Relaxed structures: AuInTeSe

In AuInTeSe, every In atom was replaced by Al or Ga. Each began in the structure of AuInTeSe, and the atoms and the lattice relaxed within its symmetry.

AuInTeSe (P4mm), unstable to distortion according to a learned potential, relaxed in TPSS (VASP):
{"group": "P4mm", "cell": {"a": 4.122, "c": 11.657}, "sites": [["Au", "1a", 0, 0, 0.1183], ["Au", "1b", 0.5, 0.5, 0.3717], ["In", "1a", 0, 0, 0.6236], ["In", "1b", 0.5, 0.5, 0.8924], ["Se", "1a", 0, 0, 0.8765], ["Se", "1b", 0.5, 0.5, 0.1233], ["Te", "1a", 0, 0, 0.3617], ["Te", "1b", 0.5, 0.5, 0.6326]]}

AuAlTeSe (P4mm), unstable to distortion according to a learned potential, relaxed in TPSS (VASP):
{"group": "P4mm", "cell": {"a": 3.966, "c": 11.407}, "sites": [["Al", "1a", 0, 0, 0.6276], ["Al", "1b", 0.5, 0.5, 0.8893], ["Au", "1a", 0, 0, 0.1161], ["Au", "1b", 0.5, 0.5, 0.3777], ["Se", "1a", 0, 0, 0.8598], ["Se", "1b", 0.5, 0.5, 0.1036], ["Te", "1a", 0, 0, 0.3787], ["Te", "1b", 0.5, 0.5, 0.6472]]}

AuGaTeSe (P4mm), unstable to distortion according to a learned potential, relaxed in PBEsol (VASP):
{"group": "P4mm", "cell": {"a": 3.957, "c": 11.11}, "sites": [["Au", "1a", 0, 0, 0.1157], ["Au", "1b", 0.5, 0.5, 0.3731], ["Ga", "1a", 0, 0, 0.6362], ["Ga", "1b", 0.5, 0.5, 0.8851], ["Se", "1a", 0, 0, 0.8739], ["Se", "1b", 0.5, 0.5, 0.1148], ["Te", "1a", 0, 0, 0.368], ["Te", "1b", 0.5, 0.5, 0.6332]]}

AuGaTeSe (P4mm), unstable to distortion according to a learned potential, relaxed in TPSS (VASP):
{"group": "P4mm", "cell": {"a": 4.006, "c": 11.269}, "sites": [["Au", "1a", 0, 0, 0.1163], ["Au", "1b", 0.5, 0.5, 0.3736], ["Ga", "1a", 0, 0, 0.6361], ["Ga", "1b", 0.5, 0.5, 0.8852], ["Se", "1a", 0, 0, 0.8719], ["Se", "1b", 0.5, 0.5, 0.112], ["Te", "1a", 0, 0, 0.3693], ["Te", "1b", 0.5, 0.5, 0.6354]]}

AuGaTeSe (P4mm), held on the lattice of AuInTeSe, relaxed in PBEsol (VASP):
{"group": "P4mm", "cell": {"a": 4.087, "c": 11.417}, "sites": [["Au", "1a", 0, 0, 0.1146], ["Au", "1b", 0.5, 0.5, 0.3707], ["Ga", "1a", 0, 0, 0.6492], ["Ga", "1b", 0.5, 0.5, 0.8862], ["Se", "1a", 0, 0, 0.88], ["Se", "1b", 0.5, 0.5, 0.1132], ["Te", "1a", 0, 0, 0.3572], ["Te", "1b", 0.5, 0.5, 0.6289]]}

AuGaTeSe (P4mm), held on the lattice of AuInTeSe, relaxed in TPSS (VASP):
{"group": "P4mm", "cell": {"a": 4.122, "c": 11.656}, "sites": [["Au", "1a", 0, 0, 0.1147], ["Au", "1b", 0.5, 0.5, 0.3698], ["Ga", "1a", 0, 0, 0.6564], ["Ga", "1b", 0.5, 0.5, 0.886], ["Se", "1a", 0, 0, 0.8799], ["Se", "1b", 0.5, 0.5, 0.1086], ["Te", "1a", 0, 0, 0.3543], ["Te", "1b", 0.5, 0.5, 0.6303]]}
